Relaxed structures from a DFT study of Nb on C's site in SiC (F-43m)

They can include metastable forms and reference structures, such as a clean host or a free molecule. Learned potentials proposed many of the starting structures, and made any amorphous part.

A periodic cell (C71NbSi72, charge +2, atomic moments summing to 0.6 μB), relaxed in r2SCAN:
144
Lattice="-8.7134 -6.535 6.535 -8.7134 -6.535 -6.535 8.7134 -6.535 6.535" pbc="T T T"
C -9.777 -7.599 -5.419
Si -6.377 -6.949 -4.194
C -5.444 -5.462 -3.259
C -7.659 -7.724 -3.177
Si -10.889 -8.713 -2.182
Si -4.342 -6.565 -2.157
Si -6.532 -8.779 -2.111
Si -8.726 -6.548 -2.144
C -9.808 -11.983 -1.085
C -11.975 -9.803 -1.095
C -7.634 -9.836 -1.056
C -3.279 -9.8 -1.095
C -9.81 -7.634 -1.076
C -5.452 -7.632 -1.078
C -3.275 -5.439 -1.094
Si -8.721 -13.066 0.007
Si -10.881 -10.887 -0.003
Si -6.536 -10.908 0.016
Si -2.205 -10.889 -0.017
Si -8.716 -8.722 0.014
Si -4.362 -8.718 0.008
Si -0.014 -8.682 -0.01
Si -6.536 -6.544 0.018
Si -2.184 -6.527 -0.003
Si -4.351 -4.351 0.008
Si -2.156 -2.158 0.007
Si 0.092 -12.978 0.093
C -9.809 -14.158 1.09
C -11.972 -11.988 1.085
C -7.63 -11.98 1.093
C -3.267 -11.98 1.093
C -9.808 -9.802 1.099
C -5.446 -9.809 1.091
C -1.19 -9.713 1.058
C -7.624 -7.631 1.095
C -3.299 -7.593 1.08
C 1.078 -7.611 1.083
C -5.455 -5.433 1.088
C -1.086 -5.443 1.077
C -3.257 -3.257 1.085
C 1.09 -3.269 1.094
Nb 1.738 -11.327 1.744
Si -10.881 -13.075 2.186
Si -6.537 -13.056 2.165
Si -2.204 -13.09 2.183
Si -12.994 -10.894 2.178
Si -8.713 -10.886 2.186
Si -4.361 -10.892 2.18
Si -10.882 -8.705 2.187
Si -6.535 -8.723 2.178
Si -2.245 -8.648 2.188
Si 2.171 -8.634 2.177
Si -8.709 -6.542 2.183
Si -4.373 -6.52 2.172
Si -0.012 -6.52 2.18
Si -2.169 -4.356 2.161
Si 2.172 -4.362 2.187
Si -0.02 -2.206 2.184
Si -0.415 -10.731 2.341
C -7.633 -14.128 3.238
C -3.244 -5.449 3.236
C -11.975 -14.167 3.27
C -3.279 -14.167 3.273
C -9.808 -11.973 3.27
C -5.446 -11.981 3.263
C -11.978 -9.793 3.279
C -7.625 -9.796 3.276
C -3.277 -9.797 3.276
C 1.07 -9.797 3.277
C -9.795 -7.619 3.28
C -5.445 -7.631 3.256
C -1.099 -7.615 3.267
C 3.27 -7.619 3.28
C 1.083 -5.448 3.273
C -1.097 -3.281 3.273
C 3.269 -3.281 3.278
C -1.189 -12.014 3.36
Si -6.531 -15.183 4.294
Si -6.536 -10.894 4.35
Si -6.534 -6.554 4.331
Si -4.297 -4.345 4.294
Si -10.889 -15.254 4.36
Si -8.716 -13.058 4.35
Si -4.362 -13.065 4.354
Si -10.882 -10.885 4.368
Si -2.244 -10.885 4.424
Si 2.171 -10.896 4.439
Si -8.703 -8.696 4.376
Si -4.369 -8.712 4.36
Si -0.034 -8.695 4.378
Si 4.364 -8.705 4.368
Si -2.181 -6.527 4.358
Si 2.169 -6.528 4.368
Si -0.006 -4.365 4.365
Si 4.358 -4.371 4.363
C -7.659 -16.249 5.348
C -5.36 -5.478 5.348
C -5.452 -14.15 5.441
C -9.81 -14.149 5.439
C -7.624 -11.978 5.441
C -5.445 -9.817 5.442
C -3.264 -7.63 5.443
C 1.081 -7.626 5.446
C -9.777 -18.491 5.473
C -3.299 -11.992 5.478
C 1.078 -11.99 5.462
C -9.795 -9.791 5.454
C -1.099 -9.806 5.458
C 3.271 -9.792 5.453
C -7.6 -7.599 5.473
C 5.456 -7.618 5.454
C 3.266 -5.452 5.452
Si -6.378 -17.267 6.123
Si -4.342 -15.23 6.507
Si -6.536 -13.055 6.529
Si -2.183 -13.076 6.545
Si -8.709 -10.89 6.531
Si -6.534 -8.741 6.518
Si -2.181 -8.715 6.545
Si 2.17 -8.705 6.544
Si -4.33 -6.545 6.528
Si 4.357 -6.536 6.537
Si -4.373 -10.901 6.551
Si -0.011 -10.892 6.553
C -5.444 -16.332 7.611
C -3.274 -14.166 7.633
C -5.455 -11.985 7.639
C -1.086 -11.996 7.63
C -3.244 -9.838 7.623
C 1.083 -9.799 7.625
C -5.359 -7.725 7.594
C 3.265 -7.621 7.621
Si -4.351 -13.064 8.721
Si -2.168 -10.912 8.717
Si 2.172 -10.885 8.71
Si -4.297 -8.78 8.727
Si -0.006 -8.707 8.708
Si 4.358 -8.709 8.702
C -3.257 -11.988 9.815
C 1.09 -11.978 9.804
C -1.097 -9.8 9.791
C 3.269 -9.794 9.792
Si -2.156 -13.065 10.914
Si -0.02 -10.889 10.867

A periodic cell (C71NbSi72, charge +3), relaxed in r2SCAN:
144
Lattice="-8.7134 -6.535 6.535 -8.7134 -6.535 -6.535 8.7134 -6.535 6.535" pbc="T T T"
C -9.771 -7.594 -5.414
Si -6.463 -6.936 -4.28
C -5.438 -5.453 -3.257
C -7.657 -7.724 -3.186
Si -8.718 -10.899 -2.17
Si -10.889 -8.714 -2.182
Si -6.528 -8.777 -2.118
Si -4.331 -6.58 -2.149
Si -8.727 -6.549 -2.15
C -5.447 -11.984 -1.081
C -11.975 -9.808 -1.093
C -7.631 -9.833 -1.06
C -3.282 -9.799 -1.099
C -9.808 -7.633 -1.08
C -5.453 -7.632 -1.081
C -3.274 -5.437 -1.096
Si -8.72 -13.065 0.006
Si -4.358 -13.069 0.003
Si -10.873 -10.886 -0.006
Si -6.536 -10.905 0.017
Si -2.216 -10.888 -0.021
Si -8.712 -8.722 0.011
Si -4.362 -8.719 0.008
Si -6.533 -6.547 0.023
Si -2.183 -6.531 -0.002
Si -4.342 -4.352 0.018
Si -2.154 -2.159 0.008
Si 0.07 -13.002 0.07
C -5.446 -14.154 1.088
C -11.962 -11.992 1.082
C -7.629 -11.981 1.093
C -3.269 -11.98 1.093
C -9.805 -9.801 1.099
C -5.446 -9.808 1.091
C -1.191 -9.723 1.058
C -7.624 -7.632 1.094
C -3.294 -7.599 1.08
C 1.076 -7.604 1.08
C -5.451 -5.434 1.089
C -1.089 -5.442 1.076
C -3.251 -3.255 1.089
C 1.091 -3.271 1.095
Nb 1.877 -11.195 1.878
Si -8.718 -15.243 2.174
Si -10.872 -13.079 2.186
Si -6.536 -13.056 2.168
Si -2.216 -13.093 2.184
Si -12.932 -10.886 2.187
Si -8.71 -10.886 2.186
Si -4.363 -10.891 2.181
Si -10.869 -8.698 2.186
Si -6.534 -8.724 2.177
Si -2.242 -8.658 2.19
Si 2.182 -8.575 2.185
Si -8.706 -6.54 2.181
Si -4.369 -6.525 2.172
Si -0.015 -6.515 2.181
Si -2.17 -4.359 2.166
Si 2.174 -4.363 2.186
Si -0.022 -2.216 2.185
Si -0.408 -10.819 2.253
C -7.631 -14.133 3.241
C -3.249 -5.451 3.24
C -11.976 -14.166 3.265
C -3.281 -14.172 3.273
C -9.804 -11.975 3.272
C -5.445 -11.982 3.264
C -1.191 -12.014 3.35
C -11.958 -9.783 3.289
C -7.622 -9.795 3.277
C -3.278 -9.798 3.275
C 1.081 -9.795 3.276
C -9.789 -7.615 3.284
C -5.444 -7.633 3.255
C -1.099 -7.618 3.264
C 3.283 -7.603 3.29
C 1.082 -5.447 3.273
C -1.099 -3.282 3.274
C 3.269 -3.281 3.276
Si -6.529 -15.192 4.294
Si -6.534 -10.895 4.348
Si -6.533 -6.558 4.321
Si -4.304 -4.345 4.296
Si -10.889 -15.254 4.359
Si -8.712 -13.062 4.352
Si -4.362 -13.065 4.353
Si -10.869 -10.887 4.374
Si -2.243 -10.883 4.416
Si -8.701 -8.698 4.375
Si -4.368 -8.714 4.359
Si -0.048 -8.689 4.384
Si 4.374 -8.697 4.375
Si -2.182 -6.527 4.358
Si 2.169 -6.518 4.373
Si 4.356 -4.37 4.361
Si 2.182 -10.887 4.497
C -7.658 -16.259 5.347
C -5.369 -5.477 5.348
C -9.808 -14.152 5.439
C -5.454 -14.154 5.44
C -7.623 -11.977 5.44
C -5.445 -9.817 5.439
C -3.265 -7.629 5.443
C 1.084 -7.63 5.443
C -1.093 -5.449 5.447
C -9.771 -18.487 5.478
C -3.295 -11.992 5.473
C 1.077 -11.992 5.468
C -9.789 -9.79 5.458
C -1.099 -9.809 5.455
C 3.284 -9.782 5.468
C -7.595 -7.595 5.478
C 5.462 -7.615 5.458
Si -6.465 -17.354 6.135
Si -8.727 -15.222 6.523
Si -4.332 -15.222 6.492
Si -6.534 -13.05 6.524
Si -2.182 -13.075 6.542
Si -8.706 -10.892 6.533
Si -4.37 -10.899 6.547
Si -6.532 -8.752 6.516
Si -2.182 -8.714 6.545
Si -4.333 -6.547 6.525
Si -0.016 -10.893 6.557
Si 2.17 -8.699 6.554
C -5.438 -16.331 7.621
C -3.275 -14.168 7.635
C -5.451 -11.984 7.637
C -1.089 -11.996 7.631
C -3.248 -9.833 7.621
C 1.082 -9.8 7.625
C -5.369 -7.724 7.596
C -1.092 -7.625 7.622
Si -4.342 -13.053 8.72
Si -2.17 -10.907 8.714
Si 2.173 -10.886 8.71
Si -4.304 -8.777 8.728
Si 4.356 -8.712 8.703
C -3.251 -11.983 9.818
C 1.091 -11.979 9.802
C -1.099 -9.798 9.79
C 3.269 -9.797 9.792
Si -2.154 -13.064 10.914
Si -0.022 -10.888 10.855

A periodic cell (C35NbSi36, charge +2, atomic moments summing to 0.7 μB), relaxed in r2SCAN:
72
Lattice="0 -4.3567 8.7134 8.7134 0 4.3567 -4.3567 8.7134 0" pbc="T T T"
C -1.143 3.333 1.043
Nb 0.501 0.672 1.679
Si -2.245 4.428 2.174
Si 0.065 6.481 2.159
Si 2.572 -0.167 2.325
Si -0.358 2.684 2.538
C 1.104 -1.055 3.243
C 3.276 5.451 3.25
C -1.116 1.124 3.304
C 3.375 1.123 3.335
C 1.138 3.329 3.323
C -1.078 5.45 3.258
C 1.098 7.624 3.252
Si 6.517 2.185 4.329
Si 4.36 4.364 4.331
Si 2.189 6.547 4.332
Si 0.016 0.029 4.407
Si 4.412 -0.005 4.398
Si 2.209 2.178 4.379
Si 0.014 4.427 4.422
Si -2.159 6.553 4.36
C 3.281 -1.084 5.448
C 1.111 1.1 5.447
C -1.078 3.279 5.437
C 3.286 3.285 5.438
C -3.266 5.464 5.423
C 5.432 5.487 5.414
C 3.285 7.67 5.433
C 5.47 1.113 5.457
C 1.118 5.49 5.462
Si 0.001 -2.151 6.499
Si 4.354 -2.169 6.549
Si 2.187 -0.009 6.544
Si 6.491 0.025 6.539
Si 0.015 2.19 6.528
Si 4.353 2.19 6.534
Si -2.165 4.377 6.506
Si 2.198 4.368 6.526
Si 4.358 6.53 6.52
C -3.236 3.204 7.515
C 1.079 -1.103 7.614
C 5.448 -1.081 7.617
C -1.076 1.096 7.599
C 3.276 1.084 7.61
C 1.111 3.272 7.597
C 5.433 3.29 7.618
C -1.096 5.436 7.611
C 3.274 5.47 7.61
Si 6.536 -2.164 8.692
Si 0.022 0.012 8.678
Si 4.342 -0.018 8.698
Si -2.161 2.177 8.679
Si 2.188 2.173 8.685
Si 0.019 4.359 8.662
Si 4.348 4.379 8.706
Si 2.121 -2.257 8.754
Si 6.487 2.214 8.751
C -0.983 3.187 9.749
C 5.427 -3.256 9.752
C 3.266 -1.113 9.798
C 7.623 -1.071 9.774
C 1.124 1.058 9.781
C 5.436 1.069 9.778
C 3.261 3.268 9.776
Si 4.347 2.139 10.828
Si 2.126 4.357 10.813
Si 4.383 -2.158 10.87
Si 2.211 -0.002 10.865
Si 6.543 0.012 10.877
C 7.539 -3.23 11.862
C 5.458 -1.07 11.963
Si 4.199 4.215 12.68

A periodic cell (C35NbSi36, charge +1), relaxed in r2SCAN:
72
Lattice="0 -4.3567 8.7134 8.7134 0 4.3567 -4.3567 8.7134 0" pbc="T T T"
Si 0.066 0.082 0.082
C -1.2 3.354 1.047
Nb 1.643 1.617 1.629
Si -2.247 4.413 2.177
Si 0.056 6.478 2.179
Si 2.384 -0.42 2.384
Si -0.395 2.37 2.357
C 1.076 3.28 3.248
C -1.202 1.059 3.342
C 3.275 1.063 3.263
C -1.099 5.443 3.268
C 3.264 5.447 3.26
C 1.103 7.611 3.262
C 1.04 -1.192 3.354
Si 6.506 2.175 4.335
Si 4.342 4.36 4.344
Si -0.024 -0.005 4.361
Si 4.368 -0.023 4.351
Si 2.165 2.18 4.365
Si -0.017 4.348 4.352
Si -2.187 6.478 4.418
Si 2.201 6.543 4.352
C 3.27 -1.1 5.443
C 1.07 1.105 5.403
C 5.436 1.087 5.437
C -1.105 3.254 5.437
C 3.265 3.262 5.425
C 1.118 5.428 5.4
C 5.404 5.473 5.436
C -3.282 5.409 5.478
C 3.259 7.635 5.458
Si -0.033 -2.186 6.518
Si 2.178 0.049 6.474
Si 6.51 -0.012 6.528
Si -0.016 2.173 6.523
Si 4.354 2.181 6.523
Si -2.186 4.323 6.539
Si 2.174 4.343 6.519
Si 0.056 6.521 6.478
Si 4.313 6.527 6.534
C 1.049 -1.012 7.515
C -1.003 5.397 7.526
C 5.435 -1.103 7.613
C -1.105 1.076 7.599
C 3.264 1.094 7.603
C 1.089 3.247 7.604
C -3.266 3.269 7.641
C 5.424 3.274 7.624
C 3.246 5.426 7.62
Si 2.372 -1.991 8.312
Si 6.526 -2.188 8.697
Si -0.015 0.01 8.691
Si 4.352 0.001 8.686
Si -2.191 2.159 8.691
Si 2.183 2.176 8.699
Si 0.024 4.335 8.7
Si 4.336 4.35 8.72
Si 6.463 2.178 8.761
C 5.452 -3.29 9.79
C 3.274 -1.097 9.776
C 7.597 -1.099 9.788
C 1.106 1.056 9.774
C 5.397 1.081 9.827
C -1.003 3.158 9.759
C 3.258 3.259 9.806
Si 4.394 -2.199 10.864
Si 2.184 0.03 10.872
Si 6.514 -0.009 10.879
Si 4.347 2.193 10.911
Si 2.194 4.353 10.902
C 7.621 -3.255 11.991
C 5.417 -1.092 11.967

A periodic cell (C35NbSi36, charge +3), relaxed in HSE06:
72
Lattice="0 -4.3567 8.7134 8.7134 0 4.3567 -4.3567 8.7134 0" pbc="T T T"
Si 0.068 0.075 0.072
C -1.193 3.346 1.051
Nb 1.86 1.861 1.866
Si -0.408 2.251 2.243
Si -2.24 4.409 2.187
Si 0.053 6.489 2.188
Si 2.254 -0.403 2.259
C 1.09 3.267 3.24
C 1.049 -1.19 3.346
C -1.197 1.055 3.336
C 3.26 1.079 3.253
C -1.09 5.442 3.266
C 3.287 5.474 3.285
C 1.104 7.622 3.265
Si 6.507 2.176 4.34
Si -0.021 -0.009 4.367
Si 4.371 -0.035 4.359
Si -0.024 4.362 4.364
Si 4.357 4.367 4.361
Si -2.18 6.477 4.412
Si 2.208 6.565 4.364
Si 2.185 2.197 4.467
C 3.266 -1.098 5.44
C 1.07 1.104 5.423
C 5.428 1.088 5.432
C -1.09 3.252 5.434
C 1.126 5.432 5.4
C 5.415 5.473 5.444
C 3.284 3.281 5.458
C -3.276 5.413 5.472
C 3.287 7.665 5.471
Si -0.029 -2.183 6.501
Si 2.185 0.044 6.484
Si 6.495 -0.018 6.532
Si -0.01 2.181 6.539
Si 4.364 2.18 6.542
Si -2.177 4.321 6.522
Si 2.175 4.357 6.537
Si 0.048 6.525 6.478
Si 4.314 6.516 6.541
C 1.052 -1.022 7.517
C -1.009 5.401 7.533
C 5.429 -1.105 7.62
C -1.094 1.078 7.605
C 3.263 1.09 7.613
C 1.094 3.258 7.613
C 5.438 3.271 7.629
C 3.251 5.431 7.626
C -3.245 3.293 7.664
Si 2.249 -2.111 8.31
Si 6.537 -2.184 8.696
Si -0.009 0.013 8.694
Si 4.36 0.009 8.681
Si -2.18 2.147 8.694
Si 2.192 2.19 8.703
Si 0.032 4.338 8.708
Si 4.344 4.351 8.718
Si 6.47 2.18 8.76
C 5.476 -3.289 9.799
C 3.259 -1.115 9.79
C 7.601 -1.093 9.788
C 1.107 1.075 9.777
C 5.398 1.077 9.834
C -1.012 3.166 9.771
C 3.272 3.265 9.812
Si 4.485 -2.185 10.883
Si 6.531 0.001 10.879
Si 2.204 0.123 10.89
Si 4.363 2.21 10.916
Si 2.216 4.35 10.912
C 7.65 -3.245 12.012
C 5.443 -1.074 11.981

A periodic cell (C35NbSi36, charge +2, net moment 1 μB), relaxed in HSE06:
72
Lattice="0 -4.3567 8.7134 8.7134 0 4.3567 -4.3567 8.7134 0" pbc="T T T"
Si 0.082 0.096 0.091
C -1.193 3.357 1.05
Nb 1.739 1.725 1.744
Si -2.243 4.42 2.185
Si 0.064 6.485 2.187
Si 2.344 -0.42 2.349
Si -0.413 2.34 2.327
C 1.077 3.27 3.243
C -1.194 1.059 3.344
C 3.269 1.065 3.259
C -1.091 5.449 3.271
C 3.274 5.455 3.272
C 1.109 7.619 3.268
C 1.047 -1.189 3.357
Si 6.51 2.179 4.338
Si -0.019 -0.005 4.371
Si 4.376 -0.024 4.359
Si 2.175 2.187 4.403
Si -0.016 4.359 4.361
Si 4.351 4.363 4.353
Si -2.18 6.479 4.425
Si 2.212 6.556 4.36
C 3.273 -1.095 5.447
C 1.073 1.108 5.415
C 5.438 1.091 5.438
C -1.094 3.258 5.439
C 3.274 3.269 5.438
C 1.127 5.432 5.403
C 5.41 5.476 5.441
C -3.277 5.413 5.48
C 3.282 7.657 5.466
Si -0.028 -2.182 6.515
Si 6.509 -0.012 6.532
Si 2.186 0.056 6.479
Si -0.011 2.18 6.534
Si 4.362 2.183 6.532
Si -2.18 4.325 6.537
Si 2.179 4.349 6.529
Si 0.061 6.526 6.481
Si 4.317 6.526 6.54
C 1.052 -1.009 7.518
C -1 5.401 7.535
C 5.438 -1.101 7.62
C -1.1 1.081 7.604
C 3.269 1.095 7.611
C 1.095 3.254 7.611
C 5.436 3.275 7.628
C 3.253 5.43 7.624
C -3.255 3.286 7.659
Si 2.339 -2.019 8.296
Si 6.535 -2.185 8.701
Si -0.01 0.019 8.695
Si 4.36 0.006 8.688
Si -2.184 2.158 8.696
Si 2.192 2.185 8.705
Si 0.036 4.339 8.709
Si 4.343 4.353 8.722
Si 6.468 2.182 8.767
C 5.468 -3.287 9.799
C 3.267 -1.111 9.778
C 7.602 -1.094 9.792
C 1.111 1.066 9.779
C 5.4 1.081 9.835
C -1.002 3.165 9.769
C 3.269 3.264 9.812
Si 4.43 -2.195 10.874
Si 6.523 -0.004 10.883
Si 2.194 0.061 10.879
Si 4.356 2.202 10.919
Si 2.21 4.356 10.912
C 7.642 -3.248 12.008
C 5.428 -1.085 11.975

A periodic cell (C35NbSi36, charge +1), relaxed in HSE06:
72
Lattice="0 -4.3567 8.7134 8.7134 0 4.3567 -4.3567 8.7134 0" pbc="T T T"
C -1.078 3.264 1.079
Si 0.08 2.098 2.093
Si -2.167 4.339 2.185
Si 2.17 4.379 2.196
Si -0.003 6.525 2.199
Si 2.38 -0.198 2.583
C 1.096 3.263 3.245
C -1.07 1.091 3.266
C -1.093 5.433 3.279
C 3.252 5.457 3.284
C 1.089 7.624 3.276
C 1.049 -1.171 3.374
C 3.352 1.137 3.364
Si 3.954 8.528 4.169
Si -2.16 2.193 4.349
Si -0.006 4.329 4.346
Si -0.022 0.016 4.379
Si 4.418 0.012 4.413
Si 2.176 2.225 4.362
Si 6.515 2.212 4.368
Si 4.339 4.368 4.37
Si -2.18 6.477 4.413
Si 2.123 6.482 4.373
C 3.266 -1.08 5.443
C 1.08 1.135 5.419
C 5.474 1.104 5.486
C -1.093 3.272 5.452
C 3.261 3.287 5.465
C -3.295 5.426 5.48
C 1.05 5.423 5.456
C 5.435 5.439 5.47
C 3.174 7.545 5.495
Si -0.022 -2.163 6.524
Si 4.353 -2.163 6.537
Si 2.174 0.068 6.478
Si -0.011 2.194 6.537
Si 4.358 2.199 6.545
Si -2.201 4.349 6.513
Si 2.164 4.365 6.548
Si 6.536 0.011 6.575
Si 4.346 6.513 6.557
C 1.046 -0.982 7.536
C 5.432 -1.08 7.634
C -1.103 1.112 7.629
C 3.263 1.104 7.62
C -3.293 3.258 7.639
C 1.071 3.272 7.631
C 5.445 3.274 7.632
C 3.248 5.446 7.643
C -1.111 5.462 7.619
Si 2.358 -1.782 8.523
Si 6.524 -2.16 8.717
Si -0.023 0.026 8.72
Si 4.403 0.069 8.717
Si -2.203 2.138 8.736
Si 2.165 2.181 8.714
Si 0.012 4.372 8.712
Si 4.341 4.352 8.716
Nb 1.643 -3.834 9.258
C 5.405 -3.246 9.784
C 7.598 -1.071 9.813
C 3.342 -0.98 9.835
C 1.08 1.096 9.808
C 5.462 1.139 9.81
C -1.091 3.262 9.824
C 3.246 3.27 9.8
Si 2.116 4.361 10.84
Si 4.366 -2.15 10.9
Si 6.52 0.024 10.903
Si 4.335 2.183 10.891
C 7.513 -3.225 11.902
C 5.432 -1.06 11.993

A periodic cell (C35NbSi36, net moment 1 μB), relaxed in HSE06:
72
Lattice="0 -4.3567 8.7134 8.7134 0 4.3567 -4.3567 8.7134 0" pbc="T T T"
C -1.07 3.253 1.076
Si 0.117 2.055 2.053
Si -2.162 4.33 2.179
Si 2.164 4.379 2.194
Si -0.019 6.529 2.194
Si 2.362 -0.11 2.556
C 1.099 3.248 3.236
C -1.059 1.086 3.255
C -1.096 5.426 3.276
C 3.243 5.449 3.282
C 1.078 7.62 3.276
C 1.066 -1.154 3.362
C 3.37 1.14 3.408
Si 3.899 8.498 4.127
Si -2.156 2.182 4.34
Si -0.008 4.318 4.338
Si -0.017 0.013 4.374
Si 4.418 0.005 4.427
Si 2.179 2.223 4.372
Si 6.516 2.209 4.36
Si 4.335 4.366 4.367
Si -2.176 6.487 4.401
Si 2.112 6.474 4.371
C 3.268 -1.086 5.449
C 1.08 1.129 5.427
C -1.101 3.265 5.446
C 5.483 1.102 5.487
C 3.26 3.291 5.471
C -3.3 5.433 5.466
C 1.039 5.411 5.454
C 5.432 5.432 5.47
C 3.157 7.528 5.492
Si -0.02 -2.167 6.532
Si 4.342 -2.175 6.543
Si 2.176 0.055 6.488
Si -0.017 2.191 6.534
Si 4.359 2.197 6.541
Si -2.21 4.353 6.502
Si 2.159 4.366 6.55
Si 6.543 0.007 6.57
Si 4.351 6.525 6.554
C 5.432 -1.082 7.629
C 1.057 -0.994 7.551
C -1.109 1.109 7.624
C 3.261 1.108 7.614
C -3.321 3.232 7.605
C 1.059 3.274 7.629
C 5.447 3.271 7.631
C -1.119 5.461 7.615
C 3.247 5.45 7.639
Si 2.332 -1.823 8.597
Si 6.518 -2.162 8.717
Si -0.025 0.021 8.716
Si 4.396 0.068 8.706
Si -2.21 2.134 8.733
Si 2.154 2.179 8.705
Si -0.012 4.376 8.714
Si 4.337 4.353 8.71
Nb 1.61 -3.921 9.189
C 5.389 -3.243 9.777
C 7.601 -1.074 9.811
C 3.347 -0.952 9.834
C 1.071 1.097 9.805
C 5.46 1.132 9.798
C -1.095 3.26 9.829
C 3.234 3.269 9.785
Si 2.097 4.358 10.828
Si 4.341 -2.153 10.897
Si 6.516 0.021 10.896
Si 4.319 2.173 10.875
C 7.483 -3.226 11.875
C 5.428 -1.061 11.988

A periodic cell (C35NbSi36, charge -1), relaxed in HSE06:
72
Lattice="0 -4.3567 8.7134 8.7134 0 4.3567 -4.3567 8.7134 0" pbc="T T T"
C -1.071 3.28 1.099
Si 0.083 2.099 2.104
Si -2.162 4.344 2.191
Si 2.163 4.375 2.192
Si -0.059 6.555 2.186
Si 2.253 -0.003 2.449
C -1.07 1.095 3.282
C 1.099 3.267 3.253
C -1.096 5.44 3.285
C 3.25 5.41 3.284
C 1.017 7.631 3.272
C 1.101 -1.134 3.386
C 3.338 1.141 3.384
Si 0.006 4.344 4.345
Si 2.148 6.522 4.34
Si -0.006 0.012 4.385
Si 4.388 0.013 4.417
Si -2.159 2.184 4.354
Si 2.183 2.23 4.378
Si 6.556 2.206 4.375
Si 4.349 4.355 4.376
Si -2.165 6.508 4.414
C 1.088 1.136 5.438
C -1.085 3.274 5.437
C 3.273 -1.08 5.473
C 5.488 1.099 5.477
C 3.267 3.291 5.483
C -3.279 5.434 5.466
C 1.066 5.442 5.464
C 5.443 5.435 5.472
C 3.271 7.591 5.522
Si 0.026 -2.149 6.546
Si 2.187 0.062 6.506
Si -0.013 2.199 6.54
Si 4.371 2.199 6.548
Si -2.195 4.341 6.507
Si 4.336 -2.177 6.556
Si 6.568 0.011 6.564
Si 2.173 4.379 6.561
Si 4.391 6.546 6.573
C -3.242 3.164 7.537
C 5.442 -1.09 7.625
C 1.095 -0.976 7.571
C -1.096 1.095 7.625
C 3.273 1.113 7.617
C 1.057 3.29 7.633
C 5.457 3.273 7.636
C -1.146 5.443 7.643
C 3.268 5.46 7.643
Si 6.533 -2.163 8.725
Si 2.254 -1.914 8.687
Si -0.012 0.023 8.715
Si 4.39 0.045 8.702
Si -2.202 2.137 8.715
Si 2.154 2.194 8.692
Si -0.034 4.382 8.73
Si 4.348 4.36 8.707
Nb 1.254 -3.93 9.139
C 3.243 3.267 9.75
C 5.409 -3.246 9.802
C 7.621 -1.076 9.817
C 3.332 -0.973 9.83
C 1.066 1.121 9.809
C 5.461 1.101 9.79
C -1.153 3.298 9.799
Si 4.302 2.14 10.847
Si 4.351 -2.149 10.911
Si 6.53 0.007 10.902
Si 2.142 4.334 10.871
C 7.607 -3.196 11.943
C 5.45 -1.075 12.002
Si 3.763 3.816 12.528

A periodic cell (C35NbSi36, charge -1, net moment 2 μB), relaxed in HSE06:
72
Lattice="0 -4.3567 8.7134 8.7134 0 4.3567 -4.3567 8.7134 0" pbc="T T T"
C -1.059 3.246 1.073
Si 0.158 2.016 2.019
Si -2.154 4.327 2.182
Si 2.172 4.381 2.193
Si -0.015 6.53 2.204
Si 2.327 -0.141 2.575
C 1.105 3.244 3.225
C -1.046 1.084 3.253
C -1.092 5.421 3.286
C 3.248 5.457 3.283
C 1.082 7.621 3.278
C 1.059 -1.173 3.411
C 3.36 1.132 3.401
Si 3.969 8.577 4.219
Si -2.146 2.182 4.341
Si 0 4.313 4.338
Si -0.018 0.011 4.389
Si 4.415 0.009 4.42
Si 2.181 2.224 4.365
Si 6.511 2.212 4.361
Si 4.335 4.373 4.371
Si -2.174 6.481 4.422
Si 2.118 6.487 4.369
C 1.081 1.142 5.423
C 1.049 5.412 5.445
C 3.273 -1.077 5.452
C 5.478 1.107 5.49
C -1.094 3.267 5.451
C 3.258 3.293 5.472
C -3.301 5.427 5.478
C 5.432 5.43 5.479
C 3.141 7.539 5.487
Si 4.356 -2.165 6.541
Si 2.18 0.074 6.483
Si -0.018 2.194 6.542
Si 4.361 2.202 6.545
Si -2.21 4.357 6.51
Si -0.015 -2.172 6.559
Si 6.541 0.009 6.572
Si 2.16 4.373 6.551
Si 4.357 6.552 6.55
C 1.05 -0.947 7.532
C 5.44 -1.075 7.637
C -1.115 1.121 7.634
C 3.265 1.117 7.618
C -3.319 3.24 7.616
C 1.062 3.277 7.633
C 5.452 3.272 7.635
C -1.092 5.487 7.598
C 3.251 5.456 7.638
Si 2.308 -1.797 8.564
Si 6.525 -2.158 8.724
Si -0.026 0.034 8.717
Si 4.397 0.07 8.711
Si -2.22 2.146 8.749
Si 2.156 2.184 8.714
Si 0.004 4.386 8.724
Si 4.341 4.358 8.715
Nb 1.734 -3.92 9.159
C 5.405 -3.24 9.788
C 7.599 -1.074 9.827
C 3.342 -0.952 9.825
C 1.076 1.099 9.813
C 5.464 1.137 9.801
C 3.237 3.273 9.792
C -1.078 3.247 9.853
Si 2.108 4.359 10.846
Si 4.33 -2.157 10.892
Si 6.512 0.026 10.904
Si 4.333 2.19 10.889
C 7.48 -3.233 11.899
C 5.419 -1.059 11.99
